Relaxed structures: Ta3CSe3

Sheets with different numbers of (0001) layers were taken from layered Ta3CSe3, stacked as in the bulk. Indices refer to the conventional cell of the ordered crystal (R-3). Each sheet stands free in vacuum, and its atoms and in-plane lattice relaxed.

Ta3CSe3 (R-3), relaxed in rVV10 (our DFT code):
{"group": "R-3", "cell": {"a": 5.777, "c": 27.572}, "sites": [["C", "6c", 0, 0, 0.3334], ["Se", "18f", 0.0001, 0.6694, 0.1087], ["Ta", "18f", 0.0001, 0.6499, 0.9556]]}

Ta3CSe3 (R-3), relaxed in vdW-DF3-opt2 (Quantum ESPRESSO):
{"group": "R-3", "cell": {"a": 5.698, "c": 27.33}, "sites": [["C", "6c", 0, 0, 0.3334], ["Se", "18f", 0.0001, 0.3304, 0.1088], ["Ta", "18f", 0.0001, 0.3504, 0.9555]]}

A sheet of Ta3CSe3 (R-3), 1 layer, relaxed in r2SCAN+D3(BJ) (our DFT code):
14
Lattice="5.7015 0 0 -2.8507 4.9376 0 0 0 18.9934" pbc="T T F"
Se 3.819 0 6.543
Se 0.941 1.63 6.543
Se -1.91 3.308 6.543
Ta 2 0 8.278
Ta -1 1.732 8.278
Ta 1.851 3.206 8.278
C 2.851 1.646 9.497
C 0 3.292 9.497
Ta 3.702 0 10.715
Ta 1 1.732 10.715
Ta -1.851 3.206 10.715
Se 1.882 0 12.451
Se -0.941 1.63 12.451
Se 1.91 3.308 12.451

A sheet of Ta3CSe3 (R-3), 1 layer, relaxed in rVV10 (our DFT code):
14
Lattice="5.7651 0 0 -2.8825 4.9927 0 0 0 18.9934" pbc="T T F"
Se 3.858 0 6.493
Se 0.953 1.651 6.493
Se -1.929 3.341 6.493
Ta 2.016 0 8.271
Ta -1.008 1.746 8.271
Ta 1.874 3.247 8.271
C 2.883 1.664 9.497
C 0 3.328 9.497
Ta 3.749 0 10.722
Ta 1.008 1.746 10.722
Ta -1.874 3.247 10.722
Se 1.907 0 12.501
Se -0.953 1.651 12.501
Se 1.929 3.341 12.501

A sheet of Ta3CSe3 (R-3), 1 layer, relaxed in vdW-DF3-opt2 (Quantum ESPRESSO):
14
Lattice="5.6847 0 0 -2.8423 4.9231 0 0 0 18.9934" pbc="T T F"
Se 3.806 0 6.516
Se 0.939 1.627 6.516
Se -1.903 3.296 6.516
Ta 1.988 0 8.278
Ta -0.994 1.721 8.278
Ta 1.849 3.202 8.278
C 2.842 1.641 9.497
C 0 3.282 9.497
Ta 3.697 0 10.716
Ta 0.994 1.721 10.716
Ta -1.849 3.202 10.716
Se 1.879 0 12.477
Se -0.939 1.627 12.477
Se 1.903 3.296 12.477

A sheet of Ta3CSe3 (R-3), 2 layers, relaxed in r2SCAN+D3(BJ) (our DFT code):
28
Lattice="5.7045 0 0 -2.8523 4.9403 0 0 0 28.1877" pbc="T T F"
Se 3.82 0 6.6
Se 0.942 1.632 6.6
Se -1.91 3.308 6.6
Ta 1.999 0 8.336
Ta -0.999 1.731 8.336
Ta 1.853 3.209 8.336
C 2.852 1.647 9.552
C 0 3.294 9.55
Ta 1.001 1.736 10.769
Ta -1.85 3.205 10.769
Ta 0.849 4.94 10.769
Se 1.882 0.001 12.499
Se 4.763 1.629 12.499
Se 1.912 3.31 12.499
Se 0.942 1.664 15.688
Se -1.882 3.293 15.688
Se 0.94 4.923 15.688
Ta 1.85 0.088 17.419
Ta 4.703 1.558 17.419
Ta 2.004 3.294 17.419
C 0 0 18.637
C 2.852 1.647 18.636
Ta 3.852 0.085 19.852
Ta 0.999 1.562 19.852
Ta 3.705 3.294 19.852
Se -0.942 1.662 21.587
Se 1.884 3.293 21.587
Se -0.942 4.925 21.587

A sheet of Ta3CSe3 (R-3), 2 layers, relaxed in rVV10 (our DFT code):
28
Lattice="5.7713 0 0 -2.8857 4.9981 0 0 0 28.1877" pbc="T T F"
Se 3.862 0 6.492
Se 0.955 1.654 6.492
Se -1.931 3.344 6.492
Ta 2.017 0 8.269
Ta -1.009 1.747 8.269
Ta 1.877 3.251 8.269
C 2.886 1.666 9.493
C 0 3.332 9.491
Ta 1.01 1.751 10.718
Ta -1.874 3.247 10.718
Ta 0.864 4.998 10.718
Se 1.907 0.001 12.492
Se 4.817 1.651 12.492
Se 1.933 3.346 12.492
Se 0.954 1.681 15.696
Se -1.907 3.331 15.696
Se 0.953 4.984 15.696
Ta 1.874 0.085 17.47
Ta 4.761 1.581 17.47
Ta 2.022 3.333 17.47
C 0 0 18.697
C 2.886 1.666 18.695
Ta 3.895 0.081 19.919
Ta 1.009 1.585 19.919
Ta 3.754 3.332 19.919
Se -0.955 1.678 21.696
Se 1.91 3.332 21.696
Se -0.955 4.986 21.696

A sheet of Ta3CSe3 (R-3), 2 layers, relaxed in vdW-DF3-opt2 (Quantum ESPRESSO):
28
Lattice="5.6903 0 0 -2.8452 4.928 0 0 0 28.1877" pbc="T T F"
Se 3.808 0 6.546
Se 0.941 1.63 6.546
Se -1.904 3.298 6.546
Ta 1.989 0 8.306
Ta -0.994 1.722 8.306
Ta 1.851 3.206 8.306
C 2.845 1.643 9.523
C 0 3.285 9.522
Ta 3.698 0 10.742
Ta 0.996 1.726 10.742
Ta -1.849 3.203 10.742
Se 1.88 0.001 12.501
Se 4.75 1.628 12.501
Se 1.906 3.3 12.501
Se 0.941 1.658 15.687
Se -1.88 3.285 15.687
Se 0.939 4.914 15.687
Ta 1.849 0.083 17.445
Ta 4.695 1.56 17.445
Ta 1.992 3.286 17.445
C 0 0 18.665
C 2.845 1.643 18.664
Ta 3.84 0.08 19.882
Ta 0.994 1.563 19.882
Ta 3.702 3.285 19.882
Se -0.941 1.656 21.642
Se 1.882 3.285 21.642
Se -0.941 4.915 21.642
